Relaxed structures: MgSnIn4Se8

One point defect at a time was put into MgSnIn4Se8: Sn-on-Se antisite (next to 3 In and 1 Mg); Se vacancy (next to 3 In and 1 Sn); Mg-on-In antisite (4-fold site). The perfect cell has 28 atoms. Its lattice was held, and the atoms relaxed.

A neutral Sn-on-Se antisite (next to 3 In and 1 Mg) in MgSnIn4Se8 (R3m), 28-atom cell, relaxed in r2SCAN:
28
Lattice="-4.0874 -7.0797 0 4.0874 -7.0797 0 -4.0874 -2.3599 13.2129" pbc="T T T"
Mg -4.087 -7.08 0.253
Se -1.943 -5.842 0.918
Se 1.943 -5.842 0.918
Se 0 -2.476 0.918
Se 0 -9.44 1.004
In -2.099 -10.652 2.408
In 0 -7.015 2.408
In -1.988 -3.572 2.408
Se 0 -4.72 3.895
Se 0 -11.652 4.006
Se -1.916 -8.333 4.006
Se 1.916 -8.333 4.006
In -4.087 -7.08 4.973
Sn 0 -9.44 5.753
Mg 0 -4.72 6.432
Se -1.976 -10.58 7.225
Se 0 -7.158 7.225
Se -2.112 -3.501 7.225
Se -4.087 -7.08 7.664
In -6.242 -8.324 8.977
In -1.932 -8.324 8.977
In -4.087 -4.591 8.977
Se -1.984 -13.014 10.637
Se -4.087 -9.371 10.637
Se -2.103 -5.934 10.637
Sn 0 -9.44 10.67
In -4.087 -11.799 11.523
Sn -4.087 -7.08 12.301

A neutral Sn-on-Se antisite (next to 3 In and 1 Mg) in MgSnIn4Se8 (R3m), 28-atom cell, relaxed in PBEsol:
28
Lattice="-4.0682 -7.0464 0 4.0682 -7.0464 0 -4.0682 -2.3488 13.1106" pbc="T T T"
Mg -4.068 -7.046 0.344
Se -1.911 -5.801 0.879
Se 1.911 -5.801 0.879
Se 0 -2.491 0.879
Se 0 -9.395 1.011
In -2.095 -10.605 2.394
In 0 -6.976 2.394
In -1.973 -3.558 2.394
Se 0 -11.616 3.947
Se -1.924 -8.285 3.947
Se 1.924 -8.285 3.947
Se 0 -4.698 3.883
In -4.068 -7.046 4.946
Sn 0 -9.395 5.674
Mg 0 -4.698 6.422
Se -1.961 -10.528 7.198
Se 0 -7.13 7.198
Se -2.107 -3.481 7.198
Se -4.068 -7.046 7.626
In -6.221 -8.289 8.899
In -1.916 -8.289 8.899
In -4.068 -4.561 8.899
Se -1.975 -12.952 10.518
Se -4.068 -9.327 10.518
Se -2.093 -5.906 10.518
Sn 0 -9.395 10.651
In -4.068 -11.744 11.452
Sn -4.068 -7.046 12.174

A neutral Se vacancy (next to 3 In and 1 Sn) in MgSnIn4Se8 (R3m), 28-atom cell, relaxed in r2SCAN:
27
Lattice="-4.0874 -7.0797 0 4.0874 -7.0797 0 -4.0874 -2.3599 13.2129" pbc="T T T"
Se 2.151 -5.962 0.598
Se 0.176 -9.541 0.894
Se -1.894 -6.077 1.297
Se 0.228 -2.4 1.297
In -1.807 -10.953 2.216
In 0.407 -7.118 2.216
In -1.883 -3.633 2.782
Se -0.03 -11.699 4.02
Se 1.941 -8.284 4.02
Se 0.184 -4.826 4.024
In -3.416 -7.467 4.206
Sn -0.389 -9.215 5.63
Mg -0.169 -4.622 6.632
Se -2.417 -3.324 7.265
Se -2.154 -10.464 7.548
Se -0.19 -7.062 7.548
Se -4.208 -7.01 7.63
In -6.286 -8.198 8.931
In -4.219 -4.616 8.931
In -2.186 -8.177 9.073
Se -0.06 -9.405 10.53
Se -2.079 -12.959 10.576
Se -4.264 -9.255 10.64
Se -2.292 -5.84 10.64
In -4.192 -11.739 11.443
Sn -4.265 -6.977 12.486
Mg -7.898 -9.6 13.16

A neutral Se vacancy (next to 3 In and 1 Sn) in MgSnIn4Se8 (R3m), 28-atom cell, relaxed in PBEsol:
27
Lattice="-4.0682 -7.0464 0 4.0682 -7.0464 0 -4.0682 -2.3488 13.1106" pbc="T T T"
Se 2.13 -5.928 0.549
Se 0.211 -9.517 0.918
Se -1.894 -6.065 1.337
Se 0.237 -2.373 1.337
In -1.772 -10.922 2.207
In 0.436 -7.097 2.207
In -1.878 -3.613 2.819
Se -0.028 -11.676 4.035
Se 1.962 -8.23 4.035
In -3.316 -7.481 3.987
Se 0.214 -4.821 3.988
Sn -0.424 -9.151 5.545
Mg -0.184 -4.591 6.588
Se -2.428 -3.296 7.183
Se -2.149 -10.393 7.478
Se -0.211 -7.036 7.478
Se -4.186 -6.978 7.56
In -6.259 -8.157 8.842
In -4.202 -4.593 8.842
In -2.193 -8.129 9.021
Se -0.069 -9.355 10.426
Se -2.076 -12.894 10.479
Se -4.267 -9.183 10.588
Se -2.317 -5.805 10.588
In -4.184 -11.677 11.372
Sn -4.283 -6.922 12.429
Mg -7.84 -9.566 13.032

A neutral Mg-on-In antisite (4-fold site) in MgSnIn4Se8 (R3m), 28-atom cell, relaxed in r2SCAN:
28
Lattice="-4.0874 -7.0797 0 4.0874 -7.0797 0 -4.0874 -2.3599 13.2129" pbc="T T T"
Se -1.951 -5.846 0.838
Se 1.951 -5.846 0.838
Se 0 -2.467 0.838
Se 0 -9.44 0.929
In -2.075 -10.638 2.375
In 0 -7.044 2.375
In -2.012 -3.558 2.375
Se 0 -11.686 3.937
Se -1.945 -8.316 3.937
Se 1.945 -8.316 3.937
Se 0 -4.72 3.927
In -4.087 -7.08 4.791
Sn 0 -9.44 5.838
Mg -4.087 -11.799 6.611
Se -4.087 -7.08 7.495
Se -1.986 -10.586 7.56
Se 0 -7.146 7.56
Se -2.101 -3.507 7.56
In -6.152 -8.272 9.056
In -2.023 -8.272 9.056
In -4.087 -4.696 9.056
Se -1.943 -13.037 10.588
Se 0 -9.44 10.571
Se -4.087 -9.323 10.588
Se -2.144 -5.958 10.588
Mg -4.087 -11.799 11.468
Sn -4.087 -7.08 12.304
Mg 0 -9.44 13.195

A neutral Mg-on-In antisite (4-fold site) in MgSnIn4Se8 (R3m), 28-atom cell, relaxed in PBEsol:
28
Lattice="-4.0682 -7.0464 0 4.0682 -7.0464 0 -4.0682 -2.3488 13.1106" pbc="T T T"
Se -1.938 -5.817 0.831
Se 1.938 -5.817 0.831
Se 0 -2.459 0.831
Se 0 -9.395 0.931
In -2.064 -10.587 2.359
In 0 -7.012 2.359
In -2.004 -3.54 2.359
Se 0 -11.616 3.923
Se -1.924 -8.285 3.923
Se 1.924 -8.285 3.923
Se 0 -4.698 3.888
In -4.068 -7.046 4.766
Sn 0 -9.395 5.789
Mg 0 -4.698 6.543
Se -1.97 -10.533 7.488
Se 0 -7.12 7.488
Se -4.068 -7.046 7.456
Se -2.098 -3.486 7.488
In -6.12 -8.231 8.984
In -2.016 -8.231 8.984
In -4.068 -4.677 8.984
Se -1.934 -12.976 10.504
Se 0 -9.395 10.476
Se -4.068 -9.279 10.504
Se -2.135 -5.93 10.504
Mg -4.068 -11.744 11.385
Sn -4.068 -7.046 12.208
Mg 0 -9.395 13.09
